Relaxed structures: BaSrHfTiO6

In BaSrHfTiO6 at 5 GPa, every Hf atom was replaced by Zr or Sn. Each began in the structure of BaSrHfTiO6, and the atoms and the lattice relaxed at 5 GPa within its symmetry.

BaSrZrTiO6 (F-43m), at 5 GPa, relaxed in PBEsol (VASP):
{"group": "F-43m", "cell": {"a": 8.025}, "sites": [["Ba", "4c", 0.25, 0.25, 0.25], ["O", "24f", 0, 0, 0.2574], ["Sr", "4d", 0.25, 0.25, 0.75], ["Ti", "4b", 0, 0, 0.5], ["Zr", "4a", 0, 0, 0]]}

BaSrSnTiO6 (F-43m), at 5 GPa, relaxed in PBEsol (VASP):
{"group": "F-43m", "cell": {"a": 7.967}, "sites": [["Ba", "4c", 0.25, 0.25, 0.25], ["O", "24f", 0, 0, 0.2562], ["Sn", "4a", 0, 0, 0], ["Sr", "4d", 0.25, 0.25, 0.75], ["Ti", "4b", 0, 0, 0.5]]}
